Relaxed structures: Sn3S2Se4

Biaxial strain was applied to Sn3S2Se4 in the (001) plane. Positive strain is tensile. Indices refer to the conventional cell of the ordered crystal (Cm). The atoms and the rest of the lattice relaxed, so that the only stress is the imposed one.

Sn3S2Se4 (Cm), relaxed in r2SCAN+D3(BJ):
{"group": "Cm", "cell": {"a": 13.922, "b": 3.772, "c": 8.971, "beta": 105.38}, "sites": [["S", "2a", 0.0253, 0.5, 0.8112], ["S", "2a", 0.1895, 0, 0.1402], ["Se", "2a", 0.1386, 0, 0.5287], ["Se", "2a", 0.3047, 0.5, 0.8627], ["Se", "2a", 0.3658, 0.5, 0.4681], ["Se", "2a", 0.4708, 0, 0.1942], ["Sn", "2a", 0.0021, 0, 0.9978], ["Sn", "2a", 0.1672, 0.5, 0.3298], ["Sn", "2a", 0.3359, 0, 0.6673]]}

Sn3S2Se4 (Cm), relaxed in rVV10:
{"group": "Cm", "cell": {"a": 13.714, "b": 3.872, "c": 8.999, "beta": 102.7}, "sites": [["S", "2a", 0.0296, 0.5, 0.8073], ["S", "2a", 0.1932, 0, 0.137], ["Se", "2a", 0.1342, 0, 0.5335], ["Se", "2a", 0.3009, 0.5, 0.8669], ["Se", "2a", 0.37, 0.5, 0.4636], ["Se", "2a", 0.4663, 0, 0.1969], ["Sn", "2a", 0.003, 0, 0.9969], ["Sn", "2a", 0.1666, 0.5, 0.3301], ["Sn", "2a", 0.3361, 0, 0.6678]]}

Sn3S2Se4 (Cm), +0.5% biaxial strain in the (001) plane, relaxed in r2SCAN+D3(BJ):
{"group": "Cm", "cell": {"a": 13.989, "b": 3.791, "c": 8.942, "beta": 105.46}, "sites": [["S", "2a", 0.0245, 0.5, 0.8106], ["S", "2a", 0.1887, 0, 0.1396], ["Se", "2a", 0.1394, 0, 0.5293], ["Se", "2a", 0.3055, 0.5, 0.8632], ["Se", "2a", 0.365, 0.5, 0.4674], ["Se", "2a", 0.4716, 0, 0.1948], ["Sn", "2a", 0.0021, 0, 0.9979], ["Sn", "2a", 0.1672, 0.5, 0.3298], ["Sn", "2a", 0.336, 0, 0.6673]]}

Sn3S2Se4 (Cm), +0.5% biaxial strain in the (001) plane, relaxed in rVV10:
{"group": "Cm", "cell": {"a": 13.783, "b": 3.892, "c": 8.962, "beta": 102.74}, "sites": [["S", "2a", 0.0289, 0.5, 0.8066], ["S", "2a", 0.1925, 0, 0.1364], ["Se", "2a", 0.1349, 0, 0.5341], ["Se", "2a", 0.3016, 0.5, 0.8675], ["Se", "2a", 0.3693, 0.5, 0.4629], ["Se", "2a", 0.4671, 0, 0.1976], ["Sn", "2a", 0.003, 0, 0.997], ["Sn", "2a", 0.1666, 0.5, 0.3302], ["Sn", "2a", 0.3361, 0, 0.6678]]}

Sn3S2Se4 (Cm), +1% biaxial strain in the (001) plane, relaxed in r2SCAN+D3(BJ):
{"group": "Cm", "cell": {"a": 14.058, "b": 3.809, "c": 8.91, "beta": 105.52}, "sites": [["S", "2a", 0.0237, 0.5, 0.8099], ["S", "2a", 0.1879, 0, 0.1389], ["Se", "2a", 0.1402, 0, 0.53], ["Se", "2a", 0.3063, 0.5, 0.8639], ["Se", "2a", 0.3642, 0.5, 0.4666], ["Se", "2a", 0.4724, 0, 0.1956], ["Sn", "2a", 0.0021, 0, 0.9979], ["Sn", "2a", 0.1672, 0.5, 0.3299], ["Sn", "2a", 0.336, 0, 0.6673]]}

Sn3S2Se4 (Cm), +1% biaxial strain in the (001) plane, relaxed in rVV10:
{"group": "Cm", "cell": {"a": 13.851, "b": 3.911, "c": 8.922, "beta": 102.77}, "sites": [["S", "2a", 0.0281, 0.5, 0.8058], ["S", "2a", 0.1918, 0, 0.1356], ["Se", "2a", 0.1356, 0, 0.5349], ["Se", "2a", 0.3024, 0.5, 0.8683], ["Se", "2a", 0.3686, 0.5, 0.4621], ["Se", "2a", 0.4678, 0, 0.1983], ["Sn", "2a", 0.003, 0, 0.997], ["Sn", "2a", 0.1666, 0.5, 0.3303], ["Sn", "2a", 0.3361, 0, 0.6678]]}

Sn3S2Se4 (Cm), +1.5% biaxial strain in the (001) plane, relaxed in r2SCAN+D3(BJ):
{"group": "Cm", "cell": {"a": 14.128, "b": 3.828, "c": 8.872, "beta": 105.56}, "sites": [["S", "2a", 0.0229, 0.5, 0.809], ["S", "2a", 0.187, 0, 0.138], ["Se", "2a", 0.141, 0, 0.5309], ["Se", "2a", 0.3072, 0.5, 0.8648], ["Se", "2a", 0.3633, 0.5, 0.4655], ["Se", "2a", 0.4733, 0, 0.1965], ["Sn", "2a", 0.0021, 0, 0.9979], ["Sn", "2a", 0.1672, 0.5, 0.3299], ["Sn", "2a", 0.336, 0, 0.6673]]}

Sn3S2Se4 (Cm), +1.5% biaxial strain in the (001) plane, relaxed in rVV10:
{"group": "Cm", "cell": {"a": 13.92, "b": 3.93, "c": 8.881, "beta": 102.79}, "sites": [["S", "2a", 0.0273, 0.5, 0.8049], ["S", "2a", 0.191, 0, 0.1348], ["Se", "2a", 0.1363, 0, 0.5357], ["Se", "2a", 0.3032, 0.5, 0.8691], ["Se", "2a", 0.3678, 0.5, 0.4611], ["Se", "2a", 0.4686, 0, 0.1992], ["Sn", "2a", 0.003, 0, 0.997], ["Sn", "2a", 0.1666, 0.5, 0.3304], ["Sn", "2a", 0.3362, 0, 0.6677]]}

Sn3S2Se4 (Cm), +1.5% biaxial strain in the (001) plane, other dimensions held, relaxed in r2SCAN+D3(BJ):
{"group": "Cm", "cell": {"a": 14.129, "b": 3.828, "c": 8.982, "beta": 105.58}, "sites": [["S", "2a", 0.0231, 0.5, 0.8114], ["S", "2a", 0.1871, 0, 0.14], ["Se", "2a", 0.1409, 0, 0.5287], ["Se", "2a", 0.307, 0.5, 0.8625], ["Se", "2a", 0.3636, 0.5, 0.4676], ["Se", "2a", 0.473, 0, 0.1947], ["Sn", "2a", 0.002, 0, 0.9981], ["Sn", "2a", 0.1671, 0.5, 0.3298], ["Sn", "2a", 0.3362, 0, 0.6672]]}

Sn3S2Se4 (Cm), +1.5% biaxial strain in the (001) plane, other dimensions held, relaxed in rVV10:
{"group": "Cm", "cell": {"a": 13.92, "b": 3.93, "c": 9.006, "beta": 102.88}, "sites": [["S", "2a", 0.0275, 0.5, 0.8076], ["S", "2a", 0.191, 0, 0.1368], ["Se", "2a", 0.1363, 0, 0.5334], ["Se", "2a", 0.303, 0.5, 0.8665], ["Se", "2a", 0.3681, 0.5, 0.4631], ["Se", "2a", 0.4683, 0, 0.1974], ["Sn", "2a", 0.0027, 0, 0.9974], ["Sn", "2a", 0.1666, 0.5, 0.3302], ["Sn", "2a", 0.3364, 0, 0.6676]]}
